Cs2TiWN4 (I-4)

Cs2TiWN4 was modelled from K2TiWN4 (I-4) by replacing K by Cs.

How was it computed?
We optimised the atoms and lattice with plane-wave r2SCAN in our DFT code, keeping the symmetry. For comparison we relaxed it with the hybrid HSE06 (our DFT code), PBEsol (our DFT code) and the hybrid PBEsol0+SOC (our DFT code).

Computing times, on virtual CPUs of a shared AMD EPYC server
Method | k-points | One run
r2SCAN (our DFT code) | 7×7×7 | 70 s on 1 CPU
r2SCAN (VASP) | 7×7×7 | not given
PBEsol (our DFT code) | 7×7×7 | 54 s on 1 CPU
r2SCAN+SOC (our DFT code) | 7×7×7 | 2.9 min on 1 CPU
MS-PBEl (VASP) | 7×7×7 | not given
HSE06 (our DFT code) | 4×4×4 | 91 s on 1 CPU
PBEsol0+SOC (our DFT code) | 3×3×3 | 3.6 min on 2 CPUs
One run is the wall time to compute the 8-atom cell from scratch, at fixed geometry with those k-points, plus any analysis of its bands, orbitals and charges, which differs between methods. Semilocal runs correct the energies, forces and stresses of HSE06 (our DFT code) and PBEsol0+SOC (our DFT code) for a coarse k-mesh, and a single run's time leaves them out.

PBEsol0 is a global hybrid on PBEsol.

Where are the atoms?
The crystal is tetragonal (I-4). Its primitive cell in fractional coordinates:
a, b, c = 6.118, 6.118, 6.118 Å; α, β, γ = 120.02°, 120.02°, 89.96°
N 0.6046 0.8795 0.2312
N 0.1205 0.3518 0.7252
N 0.6482 0.3734 0.7688
N 0.6266 0.3954 0.2748
Cs 0 0 0
Cs 0.25 0.75 0.5
Ti 0.5 0.5 0
W 0.75 0.25 0.5

What does the calculation predict?
Property | r2SCAN | HSE06 | PBEsol | PBEsol0+SOC
Band gap (eV) | 1.86 | 2.48 | 1.59 | 3.22
Formation energy (eV/atom) | −1.010 | −0.828 | −0.891 | n/a
Volume per atom (Å³) | 20.24 | 20.19 | 19.73 | 19.50
Bulk modulus (GPa) | n/a | 80 | n/a | n/a
Harmonic-mean electron mass (m_e) | 0.422 | n/a | 0.428 | n/a
Long-wavelength refractive index | n/a | n/a | 2.76 | n/a

In r2SCAN the gap is nearly direct; the valence edge is mainly N p; the conduction edge is mainly Ti d and W d.

What is known of its stability?
At 0 K, r2SCAN finds a vibration that is very soft or unstable. MS-PBEl in the program VASP relaxes the crystal into a higher symmetry, or very nearly so.